Relaxed structures: GaAl2B5N8

In GaAl2B5N8, every Ga atom was replaced by Sc, Y or In. Each began in the structure of GaAl2B5N8, and the atoms and the lattice relaxed within its symmetry.

GaAl2B5N8 (P3m1), unstable to distortion according to a learned potential, relaxed in rVV10 (our DFT code):
{"group": "P3m1", "cell": {"a": 2.745, "c": 27.518}, "sites": [["Al", "1a", 0, 0, 0.1836], ["Al", "1a", 0, 0, 0.4319], ["B", "1a", 0, 0, 0.0624], ["B", "1a", 0, 0, 0.3107], ["B", "1a", 0, 0, 0.5623], ["B", "1a", 0, 0, 0.6827], ["B", "1a", 0, 0, 0.8033], ["Ga", "1a", 0, 0, 0.9287], ["N", "1b", "1/3", "2/3", 0.2012], ["N", "1b", "1/3", "2/3", 0.4495], ["N", "1b", "1/3", "2/3", 0.6835], ["N", "1b", "1/3", "2/3", 0.9579], ["N", "1c", "2/3", "1/3", 0.0636], ["N", "1c", "2/3", "1/3", 0.3119], ["N", "1c", "2/3", "1/3", 0.5631], ["N", "1c", "2/3", "1/3", 0.8039]]}

GaAl2B5N8 (P3m1), unstable to distortion according to a learned potential, relaxed in vdW-DF2 (VASP):
{"group": "P3m1", "cell": {"a": 2.778, "c": 29.19}, "sites": [["Al", "1a", 0, 0, 0.1854], ["Al", "1a", 0, 0, 0.4366], ["B", "1a", 0, 0, 0.0607], ["B", "1a", 0, 0, 0.3113], ["B", "1a", 0, 0, 0.5639], ["B", "1a", 0, 0, 0.6833], ["B", "1a", 0, 0, 0.8025], ["Ga", "1a", 0, 0, 0.9287], ["N", "1b", "1/3", "2/3", 0.1981], ["N", "1b", "1/3", "2/3", 0.4491], ["N", "1b", "1/3", "2/3", 0.6839], ["N", "1b", "1/3", "2/3", 0.9552], ["N", "1c", "2/3", "1/3", 0.0615], ["N", "1c", "2/3", "1/3", 0.3121], ["N", "1c", "2/3", "1/3", 0.5646], ["N", "1c", "2/3", "1/3", 0.8031]]}

GaAl2B5N8 (P3m1), unstable to distortion according to a learned potential, relaxed in r2SCAN+D3(BJ)-ATM (our DFT code):
{"group": "P3m1", "cell": {"a": 2.731, "c": 27.119}, "sites": [["Al", "1a", 0, 0, 0.1821], ["Al", "1a", 0, 0, 0.4324], ["B", "1a", 0, 0, 0.0604], ["B", "1a", 0, 0, 0.3105], ["B", "1a", 0, 0, 0.5632], ["B", "1a", 0, 0, 0.6846], ["B", "1a", 0, 0, 0.806], ["Ga", "1a", 0, 0, 0.928], ["N", "1b", "1/3", "2/3", 0.1992], ["N", "1b", "1/3", "2/3", 0.4494], ["N", "1b", "1/3", "2/3", 0.6856], ["N", "1b", "1/3", "2/3", 0.9543], ["N", "1c", "2/3", "1/3", 0.0616], ["N", "1c", "2/3", "1/3", 0.3117], ["N", "1c", "2/3", "1/3", 0.5642], ["N", "1c", "2/3", "1/3", 0.8068]]}

GaAl2B5N8 (P3m1), unstable to distortion according to a learned potential, relaxed in HSE06+D3(BJ) (our DFT code):
{"group": "P3m1", "cell": {"a": 2.718, "c": 26.435}, "sites": [["Al", "1a", 0, 0, 0.1809], ["Al", "1a", 0, 0, 0.4311], ["B", "1a", 0, 0, 0.0608], ["B", "1a", 0, 0, 0.3109], ["B", "1a", 0, 0, 0.5625], ["B", "1a", 0, 0, 0.685], ["B", "1a", 0, 0, 0.8073], ["Ga", "1a", 0, 0, 0.927], ["N", "1b", "1/3", "2/3", 0.1988], ["N", "1b", "1/3", "2/3", 0.4489], ["N", "1b", "1/3", "2/3", 0.6863], ["N", "1b", "1/3", "2/3", 0.954], ["N", "1c", "2/3", "1/3", 0.0621], ["N", "1c", "2/3", "1/3", 0.3122], ["N", "1c", "2/3", "1/3", 0.5638], ["N", "1c", "2/3", "1/3", 0.8084]]}

ScAl2B5N8 (P3m1), unstable to distortion according to a learned potential, relaxed in rVV10 (our DFT code):
{"group": "P3m1", "cell": {"a": 2.732, "c": 27.568}, "sites": [["Al", "1a", 0, 0, 0.1829], ["Al", "1a", 0, 0, 0.4275], ["B", "1a", 0, 0, 0.0694], ["B", "1a", 0, 0, 0.3089], ["B", "1a", 0, 0, 0.5581], ["B", "1a", 0, 0, 0.6781], ["B", "1a", 0, 0, 0.7986], ["N", "1b", "1/3", "2/3", 0.2029], ["N", "1b", "1/3", "2/3", 0.4465], ["N", "1b", "1/3", "2/3", 0.6789], ["N", "1b", "1/3", "2/3", 0.9734], ["N", "1c", "2/3", "1/3", 0.0719], ["N", "1c", "2/3", "1/3", 0.3105], ["N", "1c", "2/3", "1/3", 0.5589], ["N", "1c", "2/3", "1/3", 0.7992], ["Sc", "1a", 0, 0, 0.9343]]}

ScAl2B5N8 (P3m1), unstable to distortion according to a learned potential, relaxed in vdW-DF2 (VASP):
{"group": "P3m1", "cell": {"a": 2.758, "c": 29.435}, "sites": [["Al", "1a", 0, 0, 0.1859], ["Al", "1a", 0, 0, 0.4317], ["B", "1a", 0, 0, 0.0697], ["B", "1a", 0, 0, 0.3101], ["B", "1a", 0, 0, 0.5588], ["B", "1a", 0, 0, 0.6772], ["B", "1a", 0, 0, 0.7957], ["N", "1b", "1/3", "2/3", 0.2018], ["N", "1b", "1/3", "2/3", 0.4464], ["N", "1b", "1/3", "2/3", 0.6778], ["N", "1b", "1/3", "2/3", 0.9719], ["N", "1c", "2/3", "1/3", 0.0714], ["N", "1c", "2/3", "1/3", 0.3112], ["N", "1c", "2/3", "1/3", 0.5594], ["N", "1c", "2/3", "1/3", 0.7963], ["Sc", "1a", 0, 0, 0.9348]]}

ScAl2B5N8 (P3m1), unstable to distortion according to a learned potential, relaxed in r2SCAN+D3(BJ)-ATM (our DFT code):
{"group": "P3m1", "cell": {"a": 2.708, "c": 27.247}, "sites": [["Al", "1a", 0, 0, 0.1822], ["Al", "1a", 0, 0, 0.4252], ["B", "1a", 0, 0, 0.0702], ["B", "1a", 0, 0, 0.3079], ["B", "1a", 0, 0, 0.5571], ["B", "1a", 0, 0, 0.6783], ["B", "1a", 0, 0, 0.7999], ["N", "1b", "1/3", "2/3", 0.2026], ["N", "1b", "1/3", "2/3", 0.4446], ["N", "1b", "1/3", "2/3", 0.6792], ["N", "1b", "1/3", "2/3", 0.9752], ["N", "1c", "2/3", "1/3", 0.0731], ["N", "1c", "2/3", "1/3", 0.3097], ["N", "1c", "2/3", "1/3", 0.5579], ["N", "1c", "2/3", "1/3", 0.8005], ["Sc", "1a", 0, 0, 0.9364]]}

ScAl2B5N8 (P3m1), unstable to distortion according to a learned potential, relaxed in HSE06+D3(BJ) (our DFT code):
{"group": "P3m1", "cell": {"a": 2.694, "c": 26.311}, "sites": [["Al", "1a", 0, 0, 0.1813], ["Al", "1a", 0, 0, 0.4223], ["B", "1a", 0, 0, 0.0694], ["B", "1a", 0, 0, 0.3072], ["B", "1a", 0, 0, 0.5563], ["B", "1a", 0, 0, 0.6797], ["B", "1a", 0, 0, 0.8034], ["N", "1b", "1/3", "2/3", 0.2029], ["N", "1b", "1/3", "2/3", 0.4432], ["N", "1b", "1/3", "2/3", 0.681], ["N", "1b", "1/3", "2/3", 0.9742], ["N", "1c", "2/3", "1/3", 0.0727], ["N", "1c", "2/3", "1/3", 0.3096], ["N", "1c", "2/3", "1/3", 0.5576], ["N", "1c", "2/3", "1/3", 0.8044], ["Sc", "1a", 0, 0, 0.9348]]}

YAl2B5N8 (P3m1), unstable to distortion according to a learned potential, relaxed in r2SCAN+D3(BJ) (our DFT code):
{"group": "P3m1", "cell": {"a": 2.733, "c": 27.2}, "sites": [["Al", "1a", 0, 0, 0.1854], ["Al", "1a", 0, 0, 0.4284], ["B", "1a", 0, 0, 0.0702], ["B", "1a", 0, 0, 0.3108], ["B", "1a", 0, 0, 0.5579], ["B", "1a", 0, 0, 0.6779], ["B", "1a", 0, 0, 0.7972], ["N", "1b", "1/3", "2/3", 0.2036], ["N", "1b", "1/3", "2/3", 0.4459], ["N", "1b", "1/3", "2/3", 0.679], ["N", "1b", "1/3", "2/3", 0.9735], ["N", "1c", "2/3", "1/3", 0.0724], ["N", "1c", "2/3", "1/3", 0.3124], ["N", "1c", "2/3", "1/3", 0.5589], ["N", "1c", "2/3", "1/3", 0.798], ["Y", "1a", 0, 0, 0.9284]]}

YAl2B5N8 (P3m1), unstable to distortion according to a learned potential, relaxed in rVV10 (our DFT code):
{"group": "P3m1", "cell": {"a": 2.76, "c": 27.801}, "sites": [["Al", "1a", 0, 0, 0.1861], ["Al", "1a", 0, 0, 0.4297], ["B", "1a", 0, 0, 0.0701], ["B", "1a", 0, 0, 0.3112], ["B", "1a", 0, 0, 0.5576], ["B", "1a", 0, 0, 0.6774], ["B", "1a", 0, 0, 0.797], ["N", "1b", "1/3", "2/3", 0.2035], ["N", "1b", "1/3", "2/3", 0.4463], ["N", "1b", "1/3", "2/3", 0.6783], ["N", "1b", "1/3", "2/3", 0.9738], ["N", "1c", "2/3", "1/3", 0.0721], ["N", "1c", "2/3", "1/3", 0.3126], ["N", "1c", "2/3", "1/3", 0.5584], ["N", "1c", "2/3", "1/3", 0.7977], ["Y", "1a", 0, 0, 0.9284]]}

YAl2B5N8 (P3m1), unstable to distortion according to a learned potential, relaxed in r2SCAN+D3(BJ)-ATM (our DFT code):
{"group": "P3m1", "cell": {"a": 2.734, "c": 27.425}, "sites": [["Al", "1a", 0, 0, 0.1855], ["Al", "1a", 0, 0, 0.4285], ["B", "1a", 0, 0, 0.0703], ["B", "1a", 0, 0, 0.3108], ["B", "1a", 0, 0, 0.5577], ["B", "1a", 0, 0, 0.6779], ["B", "1a", 0, 0, 0.7974], ["N", "1b", "1/3", "2/3", 0.2034], ["N", "1b", "1/3", "2/3", 0.4457], ["N", "1b", "1/3", "2/3", 0.679], ["N", "1b", "1/3", "2/3", 0.9735], ["N", "1c", "2/3", "1/3", 0.0724], ["N", "1c", "2/3", "1/3", 0.3123], ["N", "1c", "2/3", "1/3", 0.5587], ["N", "1c", "2/3", "1/3", 0.7982], ["Y", "1a", 0, 0, 0.9287]]}

YAl2B5N8 (P3m1), unstable to distortion according to a learned potential, relaxed in HSE06+D3(BJ) (our DFT code):
{"group": "P3m1", "cell": {"a": 2.72, "c": 26.083}, "sites": [["Al", "1a", 0, 0, 0.1824], ["Al", "1a", 0, 0, 0.4282], ["B", "1a", 0, 0, 0.0653], ["B", "1a", 0, 0, 0.3105], ["B", "1a", 0, 0, 0.5604], ["B", "1a", 0, 0, 0.684], ["B", "1a", 0, 0, 0.8018], ["N", "1b", "1/3", "2/3", 0.2017], ["N", "1b", "1/3", "2/3", 0.4473], ["N", "1b", "1/3", "2/3", 0.6855], ["N", "1b", "1/3", "2/3", 0.9666], ["N", "1c", "2/3", "1/3", 0.0677], ["N", "1c", "2/3", "1/3", 0.3125], ["N", "1c", "2/3", "1/3", 0.5618], ["N", "1c", "2/3", "1/3", 0.8035], ["Y", "1a", 0, 0, 0.9207]]}

InAl2B5N8 (P3m1), unstable to distortion according to a learned potential, relaxed in rVV10 (our DFT code):
{"group": "P3m1", "cell": {"a": 2.705, "c": 28.519}, "sites": [["Al", "1a", 0, 0, 0.1906], ["Al", "1a", 0, 0, 0.4264], ["B", "1a", 0, 0, 0.0799], ["B", "1a", 0, 0, 0.312], ["B", "1a", 0, 0, 0.5541], ["B", "1a", 0, 0, 0.6716], ["B", "1a", 0, 0, 0.7892], ["In", "1a", 0, 0, 0.9229], ["N", "1b", "1/3", "2/3", 0.2112], ["N", "1b", "1/3", "2/3", 0.4466], ["N", "1b", "1/3", "2/3", 0.6721], ["N", "1b", "1/3", "2/3", 0.9834], ["N", "1c", "2/3", "1/3", 0.0821], ["N", "1c", "2/3", "1/3", 0.3136], ["N", "1c", "2/3", "1/3", 0.5547], ["N", "1c", "2/3", "1/3", 0.7895]]}

InAl2B5N8 (P3m1), unstable to distortion according to a learned potential, relaxed in vdW-DF2 (VASP):
{"group": "P3m1", "cell": {"a": 2.728, "c": 30.234}, "sites": [["Al", "1a", 0, 0, 0.193], ["Al", "1a", 0, 0, 0.4309], ["B", "1a", 0, 0, 0.079], ["B", "1a", 0, 0, 0.3134], ["B", "1a", 0, 0, 0.5552], ["B", "1a", 0, 0, 0.6714], ["B", "1a", 0, 0, 0.7875], ["In", "1a", 0, 0, 0.9204], ["N", "1b", "1/3", "2/3", 0.2102], ["N", "1b", "1/3", "2/3", 0.4476], ["N", "1b", "1/3", "2/3", 0.6718], ["N", "1b", "1/3", "2/3", 0.9806], ["N", "1c", "2/3", "1/3", 0.0807], ["N", "1c", "2/3", "1/3", 0.3146], ["N", "1c", "2/3", "1/3", 0.5557], ["N", "1c", "2/3", "1/3", 0.7879]]}

InAl2B5N8 (P3m1), unstable to distortion according to a learned potential, relaxed in r2SCAN+D3(BJ)-ATM (our DFT code):
{"group": "P3m1", "cell": {"a": 2.687, "c": 28.31}, "sites": [["Al", "1a", 0, 0, 0.1913], ["Al", "1a", 0, 0, 0.4247], ["B", "1a", 0, 0, 0.0805], ["B", "1a", 0, 0, 0.3119], ["B", "1a", 0, 0, 0.5529], ["B", "1a", 0, 0, 0.6715], ["B", "1a", 0, 0, 0.7901], ["In", "1a", 0, 0, 0.9267], ["N", "1b", "1/3", "2/3", 0.2115], ["N", "1b", "1/3", "2/3", 0.4447], ["N", "1b", "1/3", "2/3", 0.672], ["N", "1b", "1/3", "2/3", 0.9822], ["N", "1c", "2/3", "1/3", 0.0826], ["N", "1c", "2/3", "1/3", 0.3136], ["N", "1c", "2/3", "1/3", 0.5535], ["N", "1c", "2/3", "1/3", 0.7905]]}

InAl2B5N8 (P3m1), unstable to distortion according to a learned potential, relaxed in HSE06+D3(BJ) (our DFT code):
{"group": "P3m1", "cell": {"a": 2.67, "c": 27.631}, "sites": [["Al", "1a", 0, 0, 0.1915], ["Al", "1a", 0, 0, 0.4206], ["B", "1a", 0, 0, 0.082], ["B", "1a", 0, 0, 0.3111], ["B", "1a", 0, 0, 0.5508], ["B", "1a", 0, 0, 0.6718], ["B", "1a", 0, 0, 0.7926], ["In", "1a", 0, 0, 0.9262], ["N", "1b", "1/3", "2/3", 0.2126], ["N", "1b", "1/3", "2/3", 0.442], ["N", "1b", "1/3", "2/3", 0.6724], ["N", "1b", "1/3", "2/3", 0.9836], ["N", "1c", "2/3", "1/3", 0.0844], ["N", "1c", "2/3", "1/3", 0.3134], ["N", "1c", "2/3", "1/3", 0.5516], ["N", "1c", "2/3", "1/3", 0.7932]]}

InAl2B5N8 (P3m1), held on the lattice of GaAl2B5N8, relaxed in r2SCAN+D3(BJ) (our DFT code):
{"group": "P3m1", "cell": {"a": 2.729, "c": 26.908}, "sites": [["Al", "1a", 0, 0, 0.1913], ["Al", "1a", 0, 0, 0.4275], ["B", "1a", 0, 0, 0.0786], ["B", "1a", 0, 0, 0.3135], ["B", "1a", 0, 0, 0.555], ["B", "1a", 0, 0, 0.672], ["B", "1a", 0, 0, 0.7892], ["In", "1a", 0, 0, 0.9236], ["N", "1b", "1/3", "2/3", 0.21], ["N", "1b", "1/3", "2/3", 0.4456], ["N", "1b", "1/3", "2/3", 0.6728], ["N", "1b", "1/3", "2/3", 0.9789], ["N", "1c", "2/3", "1/3", 0.0809], ["N", "1c", "2/3", "1/3", 0.3154], ["N", "1c", "2/3", "1/3", 0.5558], ["N", "1c", "2/3", "1/3", 0.7898]]}

InAl2B5N8 (P3m1), held on the lattice of GaAl2B5N8, relaxed in rVV10 (our DFT code):
{"group": "P3m1", "cell": {"a": 2.745, "c": 27.512}, "sites": [["Al", "1a", 0, 0, 0.1913], ["Al", "1a", 0, 0, 0.4288], ["B", "1a", 0, 0, 0.0783], ["B", "1a", 0, 0, 0.3138], ["B", "1a", 0, 0, 0.5556], ["B", "1a", 0, 0, 0.6721], ["B", "1a", 0, 0, 0.7888], ["In", "1a", 0, 0, 0.921], ["N", "1b", "1/3", "2/3", 0.21], ["N", "1b", "1/3", "2/3", 0.4469], ["N", "1b", "1/3", "2/3", 0.6728], ["N", "1b", "1/3", "2/3", 0.9793], ["N", "1c", "2/3", "1/3", 0.0803], ["N", "1c", "2/3", "1/3", 0.3155], ["N", "1c", "2/3", "1/3", 0.5563], ["N", "1c", "2/3", "1/3", 0.7892]]}

InAl2B5N8 (P3m1), held on the lattice of GaAl2B5N8, relaxed in vdW-DF2 (VASP):
{"group": "P3m1", "cell": {"a": 2.777, "c": 29.198}, "sites": [["Al", "1a", 0, 0, 0.1934], ["Al", "1a", 0, 0, 0.4331], ["B", "1a", 0, 0, 0.0772], ["B", "1a", 0, 0, 0.3149], ["B", "1a", 0, 0, 0.5567], ["B", "1a", 0, 0, 0.6724], ["B", "1a", 0, 0, 0.7883], ["In", "1a", 0, 0, 0.9206], ["N", "1b", "1/3", "2/3", 0.2074], ["N", "1b", "1/3", "2/3", 0.446], ["N", "1b", "1/3", "2/3", 0.6729], ["N", "1b", "1/3", "2/3", 0.9765], ["N", "1c", "2/3", "1/3", 0.0787], ["N", "1c", "2/3", "1/3", 0.316], ["N", "1c", "2/3", "1/3", 0.5572], ["N", "1c", "2/3", "1/3", 0.7887]]}

InAl2B5N8 (P3m1), held on the lattice of GaAl2B5N8, relaxed in r2SCAN+D3(BJ)-ATM (our DFT code):
{"group": "P3m1", "cell": {"a": 2.73, "c": 27.117}, "sites": [["Al", "1a", 0, 0, 0.1915], ["Al", "1a", 0, 0, 0.4276], ["B", "1a", 0, 0, 0.0787], ["B", "1a", 0, 0, 0.3135], ["B", "1a", 0, 0, 0.5549], ["B", "1a", 0, 0, 0.672], ["B", "1a", 0, 0, 0.7893], ["In", "1a", 0, 0, 0.9239], ["N", "1b", "1/3", "2/3", 0.2098], ["N", "1b", "1/3", "2/3", 0.4455], ["N", "1b", "1/3", "2/3", 0.6727], ["N", "1b", "1/3", "2/3", 0.9788], ["N", "1c", "2/3", "1/3", 0.0808], ["N", "1c", "2/3", "1/3", 0.3154], ["N", "1c", "2/3", "1/3", 0.5557], ["N", "1c", "2/3", "1/3", 0.7898]]}

InAl2B5N8 (P3m1), held on the lattice of GaAl2B5N8, relaxed in HSE06+D3(BJ) (our DFT code):
{"group": "P3m1", "cell": {"a": 2.718, "c": 26.45}, "sites": [["Al", "1a", 0, 0, 0.1911], ["Al", "1a", 0, 0, 0.4255], ["B", "1a", 0, 0, 0.0785], ["B", "1a", 0, 0, 0.3131], ["B", "1a", 0, 0, 0.5543], ["B", "1a", 0, 0, 0.6727], ["B", "1a", 0, 0, 0.7912], ["In", "1a", 0, 0, 0.9242], ["N", "1b", "1/3", "2/3", 0.2101], ["N", "1b", "1/3", "2/3", 0.4445], ["N", "1b", "1/3", "2/3", 0.6737], ["N", "1b", "1/3", "2/3", 0.978], ["N", "1c", "2/3", "1/3", 0.0807], ["N", "1c", "2/3", "1/3", 0.3153], ["N", "1c", "2/3", "1/3", 0.5553], ["N", "1c", "2/3", "1/3", 0.792]]}
